Relaxed structures: Ta3VO10

Biaxial strain was applied to Ta3VO10 in the (001) plane. Positive strain is tensile. Indices refer to the conventional cell of the ordered crystal (Pm). The atoms and the rest of the lattice relaxed, so that the only stress is the imposed one.

Ta3VO10 (Pm), -1% biaxial strain in the (001) plane, relaxed in PBE (VASP):
{"group": "Pm", "cell": {"a": 3.888, "b": 3.779, "c": 12.935, "beta": 90.26}, "sites": [["O", "1a", 0.0037, 0, 0.3108], ["O", "1a", 0.0067, 0, 0.6958], ["O", "1a", 0.4981, 0, 0.1358], ["O", "1a", 0.5037, 0, 0.8508], ["O", "1a", 0.9978, 0, 0.9889], ["O", "1b", 0.002, 0.5, 0.1814], ["O", "1b", 0.0097, 0.5, 0.5043], ["O", "1b", 0.5074, 0.5, 0.3519], ["O", "1b", 0.5175, 0.5, 0.6503], ["O", "1b", 0.9959, 0.5, 0.8225], ["Ta", "1a", 0.9892, 0, 0.1391], ["Ta", "1b", 0.0132, 0.5, 0.3583], ["Ta", "1b", 0.0371, 0.5, 0.6551], ["V", "1a", 0.918, 0, 0.8549]]}

Ta3VO10 (Pm), +1% biaxial strain in the (001) plane, relaxed in PBE (VASP):
{"group": "Pm", "cell": {"a": 3.967, "b": 3.855, "c": 12.718, "beta": 90.01}, "sites": [["O", "1a", 0.0044, 0, 0.6877], ["O", "1a", 0.0091, 0, 0.3064], ["O", "1a", 0.4897, 0, 0.8608], ["O", "1a", 0.5062, 0, 0.1499], ["O", "1a", 0.9948, 0, 0.0112], ["O", "1b", 0.0117, 0.5, 0.4961], ["O", "1b", 0.5125, 0.5, 0.6495], ["O", "1b", 0.5189, 0.5, 0.3466], ["O", "1b", 0.99, 0.5, 0.1769], ["O", "1b", 0.9967, 0.5, 0.8208], ["Ta", "1a", 0.956, 0, 0.859], ["Ta", "1b", 0.0447, 0.5, 0.6444], ["Ta", "1b", 0.0544, 0.5, 0.3435], ["V", "1a", 0.9108, 0, 0.1472]]}

Ta3VO10 (Pm), +2% biaxial strain in the (001) plane, relaxed in PBE (VASP):
{"group": "Pm", "cell": {"a": 4.006, "b": 3.894, "c": 12.619, "beta": 90.1}, "sites": [["O", "1a", 0.0057, 0, 0.6871], ["O", "1a", 0.0108, 0, 0.3072], ["O", "1a", 0.4889, 0, 0.8596], ["O", "1a", 0.5081, 0, 0.1501], ["O", "1a", 0.9948, 0, 0.0112], ["O", "1b", 0.0116, 0.5, 0.4963], ["O", "1b", 0.5123, 0.5, 0.6502], ["O", "1b", 0.518, 0.5, 0.3456], ["O", "1b", 0.9873, 0.5, 0.1767], ["O", "1b", 0.9939, 0.5, 0.8216], ["Ta", "1a", 0.9471, 0, 0.8581], ["Ta", "1b", 0.0528, 0.5, 0.6456], ["Ta", "1b", 0.0606, 0.5, 0.3426], ["V", "1a", 0.9082, 0, 0.148]]}

Ta3VO10 (Pm), +2% biaxial strain in the (001) plane, other dimensions held, relaxed in PBE (VASP):
{"group": "Pm", "cell": {"a": 4.006, "b": 3.894, "c": 12.824, "beta": 90.09}, "sites": [["O", "1a", 0.0035, 0, 0.3121], ["O", "1a", 0.0094, 0, 0.6934], ["O", "1a", 0.4926, 0, 0.1395], ["O", "1a", 0.5131, 0, 0.8504], ["O", "1a", 0.9948, 0, 0.9891], ["O", "1b", 0.0107, 0.5, 0.5034], ["O", "1b", 0.5078, 0.5, 0.3507], ["O", "1b", 0.5141, 0.5, 0.6533], ["O", "1b", 0.9912, 0.5, 0.8217], ["O", "1b", 0.9953, 0.5, 0.1791], ["Ta", "1a", 0.952, 0, 0.1416], ["Ta", "1b", 0.0467, 0.5, 0.3557], ["Ta", "1b", 0.0554, 0.5, 0.6565], ["V", "1a", 0.9134, 0, 0.8533]]}
